Relaxed structures: CdS

In CdS, every Cd atom was replaced by Mg, Zn or Pb. Each began in the structure of CdS, and the atoms and the lattice relaxed within its symmetry.

MgS (P63mc), relaxed in SCAN (VASP):
{"group": "P6_3mc", "cell": {"a": 4.012, "c": 6.439}, "sites": [["Mg", "2b", "1/3", "2/3", 0.9984], ["S", "2b", "1/3", "2/3", 0.3786]]}

ZnS (P63mc), relaxed in vdW-DF-cx (VASP):
{"group": "P6_3mc", "cell": {"a": 3.798, "c": 6.242}, "sites": [["S", "2b", "1/3", "2/3", 0.3754], ["Zn", "2b", "1/3", "2/3", 0.0016]]}

PbS (P63/mmc), unstable to distortion according to a learned potential, relaxed in PBEsol (Quantum ESPRESSO):
{"group": "P6_3/mmc", "cell": {"a": 4.941, "c": 5.927}, "sites": [["Pb", "2d", "1/3", "2/3", 0.75], ["S", "2c", "1/3", "2/3", 0.25]]}

PbS (P63/mmc), unstable to distortion according to a learned potential, relaxed in vdW-DF-cx (VASP):
{"group": "P6_3/mmc", "cell": {"a": 4.957, "c": 5.951}, "sites": [["Pb", "2d", "1/3", "2/3", 0.75], ["S", "2c", "1/3", "2/3", 0.25]]}

PbS (P63/mmc), unstable to distortion according to a learned potential, relaxed in SCAN (VASP):
{"group": "P6_3/mmc", "cell": {"a": 4.976, "c": 5.984}, "sites": [["Pb", "2d", "1/3", "2/3", 0.75], ["S", "2c", "1/3", "2/3", 0.25]]}

PbS (P63/mmc), unstable to distortion according to a learned potential, relaxed in LDA (CP2K):
{"group": "P6_3/mmc", "cell": {"a": 4.868, "c": 5.842}, "sites": [["Pb", "2d", "1/3", "2/3", 0.75], ["S", "2c", "1/3", "2/3", 0.25]]}
